Relaxed structures: Cs4Cu3Ag

Biaxial strain was applied to Cs4Cu3Ag in the (001) plane. Positive strain is tensile. Indices refer to the conventional cell of the ordered crystal (Pmm2). The atoms and the rest of the lattice relaxed, so that the only stress is the imposed one.

Cs4Cu3Ag (Pmm2), relaxed in r2SCAN (our DFT code):
{"group": "Pmm2", "cell": {"a": 4.73, "b": 5.43, "c": 12.433}, "sites": [["Ag", "1a", 0, 0, 0.6702], ["Cs", "1a", 0, 0, 0.9914], ["Cs", "1b", 0, 0.5, 0.4821], ["Cs", "1c", 0.5, 0, 0.2808], ["Cs", "1d", 0.5, 0.5, 0.7823], ["Cu", "1b", 0, 0.5, 0.1591], ["Cu", "1c", 0.5, 0, 0.5976], ["Cu", "1d", 0.5, 0.5, 0.1143]]}

Cs4Cu3Ag (Pmm2), relaxed in PBEsol (our DFT code):
{"group": "Pmm2", "cell": {"a": 4.676, "b": 5.301, "c": 12.074}, "sites": [["Ag", "1a", 0, 0, 0.6711], ["Cs", "1a", 0, 0, 0.9912], ["Cs", "1b", 0, 0.5, 0.481], ["Cs", "1c", 0.5, 0, 0.2813], ["Cs", "1d", 0.5, 0.5, 0.7831], ["Cu", "1b", 0, 0.5, 0.1606], ["Cu", "1c", 0.5, 0, 0.5967], ["Cu", "1d", 0.5, 0.5, 0.113]]}

Cs4Cu3Ag (Pmm2), relaxed in vdW-DF-cx (VASP):
{"group": "Pmm2", "cell": {"a": 4.687, "b": 5.265, "c": 12.136}, "sites": [["Ag", "1a", 0, 0, 0.6751], ["Cs", "1a", 0, 0, 0.9902], ["Cs", "1b", 0, 0.5, 0.4814], ["Cs", "1c", 0.5, 0, 0.2822], ["Cs", "1d", 0.5, 0.5, 0.7839], ["Cu", "1b", 0, 0.5, 0.164], ["Cu", "1c", 0.5, 0, 0.5923], ["Cu", "1d", 0.5, 0.5, 0.1089]]}

Cs4Cu3Ag (Pmm2), relaxed in BEEF-vdW (VASP):
{"group": "Pmm2", "cell": {"a": 4.908, "b": 5.442, "c": 13.417}, "sites": [["Ag", "1a", 0, 0, 0.6813], ["Cs", "1a", 0, 0, 0.9938], ["Cs", "1b", 0, 0.5, 0.4899], ["Cs", "1c", 0.5, 0, 0.2781], ["Cs", "1d", 0.5, 0.5, 0.7764], ["Cu", "1b", 0, 0.5, 0.1654], ["Cu", "1c", 0.5, 0, 0.5857], ["Cu", "1d", 0.5, 0.5, 0.1073]]}

Cs4Cu3Ag (Pmm2), relaxed in r2SCAN+D3(BJ)-ATM (our DFT code):
{"group": "Pmm2", "cell": {"a": 4.711, "b": 5.347, "c": 12.214}, "sites": [["Ag", "1a", 0, 0, 0.6722], ["Cs", "1a", 0, 0, 0.9914], ["Cs", "1b", 0, 0.5, 0.4805], ["Cs", "1c", 0.5, 0, 0.2809], ["Cs", "1d", 0.5, 0.5, 0.7841], ["Cu", "1b", 0, 0.5, 0.1603], ["Cu", "1c", 0.5, 0, 0.5958], ["Cu", "1d", 0.5, 0.5, 0.1126]]}

Cs4Cu3Ag (Pmm2), -1% biaxial strain in the (001) plane, relaxed in r2SCAN (our DFT code):
{"group": "Pmm2", "cell": {"a": 4.684, "b": 5.373, "c": 12.593}, "sites": [["Ag", "1a", 0, 0, 0.672], ["Cs", "1a", 0, 0, 0.9915], ["Cs", "1b", 0, 0.5, 0.4832], ["Cs", "1c", 0.5, 0, 0.2808], ["Cs", "1d", 0.5, 0.5, 0.7815], ["Cu", "1b", 0, 0.5, 0.1598], ["Cu", "1c", 0.5, 0, 0.5953], ["Cu", "1d", 0.5, 0.5, 0.1136]]}

Cs4Cu3Ag (Pmm2), -1% biaxial strain in the (001) plane, relaxed in PBEsol (our DFT code):
{"group": "Pmm2", "cell": {"a": 4.629, "b": 5.249, "c": 12.237}, "sites": [["Ag", "1a", 0, 0, 0.673], ["Cs", "1a", 0, 0, 0.9913], ["Cs", "1b", 0, 0.5, 0.4822], ["Cs", "1c", 0.5, 0, 0.2812], ["Cs", "1d", 0.5, 0.5, 0.7821], ["Cu", "1b", 0, 0.5, 0.1614], ["Cu", "1c", 0.5, 0, 0.5945], ["Cu", "1d", 0.5, 0.5, 0.1122]]}

Cs4Cu3Ag (Pmm2), -1% biaxial strain in the (001) plane, relaxed in r2SCAN+D3(BJ)-ATM (our DFT code):
{"group": "Pmm2", "cell": {"a": 4.664, "b": 5.294, "c": 12.369}, "sites": [["Ag", "1a", 0, 0, 0.6737], ["Cs", "1a", 0, 0, 0.9914], ["Cs", "1b", 0, 0.5, 0.4813], ["Cs", "1c", 0.5, 0, 0.2809], ["Cs", "1d", 0.5, 0.5, 0.7837], ["Cu", "1b", 0, 0.5, 0.1613], ["Cu", "1c", 0.5, 0, 0.5938], ["Cu", "1d", 0.5, 0.5, 0.1117]]}

Cs4Cu3Ag (Pmm2), -1% biaxial strain in the (001) plane, relaxed in HISS (our DFT code):
{"group": "Pmm2", "cell": {"a": 4.859, "b": 5.409, "c": 13.155}, "sites": [["Ag", "1a", 0, 0, 0.6741], ["Cs", "1a", 0, 0, 0.9944], ["Cs", "1b", 0, 0.5, 0.4878], ["Cs", "1c", 0.5, 0, 0.2769], ["Cs", "1d", 0.5, 0.5, 0.7777], ["Cu", "1b", 0, 0.5, 0.1618], ["Cu", "1c", 0.5, 0, 0.5938], ["Cu", "1d", 0.5, 0.5, 0.1114]]}

Cs4Cu3Ag (Pmm2), +1% biaxial strain in the (001) plane, relaxed in r2SCAN (our DFT code):
{"group": "Pmm2", "cell": {"a": 4.779, "b": 5.481, "c": 12.27}, "sites": [["Ag", "1a", 0, 0, 0.6682], ["Cs", "1a", 0, 0, 0.9913], ["Cs", "1b", 0, 0.5, 0.4807], ["Cs", "1c", 0.5, 0, 0.2809], ["Cs", "1d", 0.5, 0.5, 0.7834], ["Cu", "1b", 0, 0.5, 0.1584], ["Cu", "1c", 0.5, 0, 0.6], ["Cu", "1d", 0.5, 0.5, 0.1149]]}

Cs4Cu3Ag (Pmm2), +1% biaxial strain in the (001) plane, relaxed in PBEsol (our DFT code):
{"group": "Pmm2", "cell": {"a": 4.722, "b": 5.355, "c": 11.915}, "sites": [["Ag", "1a", 0, 0, 0.669], ["Cs", "1a", 0, 0, 0.9911], ["Cs", "1b", 0, 0.5, 0.4796], ["Cs", "1c", 0.5, 0, 0.2814], ["Cs", "1d", 0.5, 0.5, 0.7842], ["Cu", "1b", 0, 0.5, 0.1595], ["Cu", "1c", 0.5, 0, 0.5991], ["Cu", "1d", 0.5, 0.5, 0.1139]]}

Cs4Cu3Ag (Pmm2), +1% biaxial strain in the (001) plane, relaxed in r2SCAN+D3(BJ)-ATM (our DFT code):
{"group": "Pmm2", "cell": {"a": 4.758, "b": 5.401, "c": 12.067}, "sites": [["Ag", "1a", 0, 0, 0.6702], ["Cs", "1a", 0, 0, 0.9913], ["Cs", "1b", 0, 0.5, 0.4795], ["Cs", "1c", 0.5, 0, 0.281], ["Cs", "1d", 0.5, 0.5, 0.7848], ["Cu", "1b", 0, 0.5, 0.1593], ["Cu", "1c", 0.5, 0, 0.5982], ["Cu", "1d", 0.5, 0.5, 0.1135]]}

Cs4Cu3Ag (Pmm2), +1% biaxial strain in the (001) plane, relaxed in HISS (our DFT code):
{"group": "Pmm2", "cell": {"a": 4.957, "b": 5.518, "c": 12.817}, "sites": [["Ag", "1a", 0, 0, 0.6698], ["Cs", "1a", 0, 0, 0.9927], ["Cs", "1b", 0, 0.5, 0.4856], ["Cs", "1c", 0.5, 0, 0.2788], ["Cs", "1d", 0.5, 0.5, 0.7791], ["Cu", "1b", 0, 0.5, 0.1594], ["Cu", "1c", 0.5, 0, 0.5985], ["Cu", "1d", 0.5, 0.5, 0.1139]]}

Cs4Cu3Ag (Pmm2), +2% biaxial strain in the (001) plane, relaxed in r2SCAN (our DFT code):
{"group": "Pmm2", "cell": {"a": 4.826, "b": 5.536, "c": 12.11}, "sites": [["Ag", "1a", 0, 0, 0.6661], ["Cs", "1a", 0, 0, 0.9912], ["Cs", "1b", 0, 0.5, 0.4793], ["Cs", "1c", 0.5, 0, 0.2811], ["Cs", "1d", 0.5, 0.5, 0.7847], ["Cu", "1b", 0, 0.5, 0.1574], ["Cu", "1c", 0.5, 0, 0.6025], ["Cu", "1d", 0.5, 0.5, 0.1156]]}

Cs4Cu3Ag (Pmm2), +2% biaxial strain in the (001) plane, relaxed in PBEsol (our DFT code):
{"group": "Pmm2", "cell": {"a": 4.769, "b": 5.408, "c": 11.757}, "sites": [["Ag", "1a", 0, 0, 0.6669], ["Cs", "1a", 0, 0, 0.991], ["Cs", "1b", 0, 0.5, 0.4782], ["Cs", "1c", 0.5, 0, 0.2816], ["Cs", "1d", 0.5, 0.5, 0.7855], ["Cu", "1b", 0, 0.5, 0.1583], ["Cu", "1c", 0.5, 0, 0.6016], ["Cu", "1d", 0.5, 0.5, 0.1148]]}

Cs4Cu3Ag (Pmm2), +2% biaxial strain in the (001) plane, relaxed in vdW-DF-cx (VASP):
{"group": "Pmm2", "cell": {"a": 4.78, "b": 5.37, "c": 11.878}, "sites": [["Ag", "1a", 0, 0, 0.6714], ["Cs", "1a", 0, 0, 0.9899], ["Cs", "1b", 0, 0.5, 0.4798], ["Cs", "1c", 0.5, 0, 0.2825], ["Cs", "1d", 0.5, 0.5, 0.7851], ["Cu", "1b", 0, 0.5, 0.1617], ["Cu", "1c", 0.5, 0, 0.5968], ["Cu", "1d", 0.5, 0.5, 0.1107]]}

Cs4Cu3Ag (Pmm2), +2% biaxial strain in the (001) plane, relaxed in BEEF-vdW (VASP):
{"group": "Pmm2", "cell": {"a": 5.006, "b": 5.551, "c": 13.101}, "sites": [["Ag", "1a", 0, 0, 0.6789], ["Cs", "1a", 0, 0, 0.9935], ["Cs", "1b", 0, 0.5, 0.4878], ["Cs", "1c", 0.5, 0, 0.279], ["Cs", "1d", 0.5, 0.5, 0.7772], ["Cu", "1b", 0, 0.5, 0.1656], ["Cu", "1c", 0.5, 0, 0.5877], ["Cu", "1d", 0.5, 0.5, 0.1083]]}

Cs4Cu3Ag (Pmm2), +2% biaxial strain in the (001) plane, relaxed in r2SCAN+D3(BJ)-ATM (our DFT code):
{"group": "Pmm2", "cell": {"a": 4.805, "b": 5.454, "c": 11.92}, "sites": [["Ag", "1a", 0, 0, 0.6681], ["Cs", "1a", 0, 0, 0.9912], ["Cs", "1b", 0, 0.5, 0.4785], ["Cs", "1c", 0.5, 0, 0.2812], ["Cs", "1d", 0.5, 0.5, 0.7857], ["Cu", "1b", 0, 0.5, 0.1581], ["Cu", "1c", 0.5, 0, 0.6006], ["Cu", "1d", 0.5, 0.5, 0.1145]]}

Cs4Cu3Ag (Pmm2), +2% biaxial strain in the (001) plane, relaxed in HISS (our DFT code):
{"group": "Pmm2", "cell": {"a": 5.006, "b": 5.573, "c": 12.653}, "sites": [["Ag", "1a", 0, 0, 0.668], ["Cs", "1a", 0, 0, 0.9923], ["Cs", "1b", 0, 0.5, 0.4846], ["Cs", "1c", 0.5, 0, 0.2795], ["Cs", "1d", 0.5, 0.5, 0.7802], ["Cu", "1b", 0, 0.5, 0.1589], ["Cu", "1c", 0.5, 0, 0.6003], ["Cu", "1d", 0.5, 0.5, 0.1141]]}

Cs4Cu3Ag (Pmm2), +2% biaxial strain in the (001) plane, other dimensions held, relaxed in r2SCAN (our DFT code):
{"group": "Pmm2", "cell": {"a": 4.826, "b": 5.536, "c": 12.435}, "sites": [["Ag", "1a", 0, 0, 0.6661], ["Cs", "1a", 0, 0, 0.9919], ["Cs", "1b", 0, 0.5, 0.4816], ["Cs", "1c", 0.5, 0, 0.2802], ["Cs", "1d", 0.5, 0.5, 0.782], ["Cu", "1b", 0, 0.5, 0.1577], ["Cu", "1c", 0.5, 0, 0.6022], ["Cu", "1d", 0.5, 0.5, 0.1161]]}

Cs4Cu3Ag (Pmm2), +2% biaxial strain in the (001) plane, other dimensions held, relaxed in PBEsol (our DFT code):
{"group": "Pmm2", "cell": {"a": 4.769, "b": 5.408, "c": 12.072}, "sites": [["Ag", "1a", 0, 0, 0.6671], ["Cs", "1a", 0, 0, 0.9917], ["Cs", "1b", 0, 0.5, 0.4806], ["Cs", "1c", 0.5, 0, 0.2807], ["Cs", "1d", 0.5, 0.5, 0.7827], ["Cu", "1b", 0, 0.5, 0.1586], ["Cu", "1c", 0.5, 0, 0.6012], ["Cu", "1d", 0.5, 0.5, 0.1153]]}

Cs4Cu3Ag (Pmm2), +2% biaxial strain in the (001) plane, other dimensions held, relaxed in r2SCAN+D3(BJ)-ATM (our DFT code):
{"group": "Pmm2", "cell": {"a": 4.805, "b": 5.454, "c": 12.216}, "sites": [["Ag", "1a", 0, 0, 0.6682], ["Cs", "1a", 0, 0, 0.9917], ["Cs", "1b", 0, 0.5, 0.4803], ["Cs", "1c", 0.5, 0, 0.2805], ["Cs", "1d", 0.5, 0.5, 0.7838], ["Cu", "1b", 0, 0.5, 0.1585], ["Cu", "1c", 0.5, 0, 0.6003], ["Cu", "1d", 0.5, 0.5, 0.1146]]}

Cs4Cu3Ag (Pmm2), +2% biaxial strain in the (001) plane, other dimensions held, relaxed in HISS (our DFT code):
{"group": "Pmm2", "cell": {"a": 5.006, "b": 5.573, "c": 12.981}, "sites": [["Ag", "1a", 0, 0, 0.668], ["Cs", "1a", 0, 0, 0.9939], ["Cs", "1b", 0, 0.5, 0.4868], ["Cs", "1c", 0.5, 0, 0.278], ["Cs", "1d", 0.5, 0.5, 0.7776], ["Cu", "1b", 0, 0.5, 0.1588], ["Cu", "1c", 0.5, 0, 0.5999], ["Cu", "1d", 0.5, 0.5, 0.1148]]}
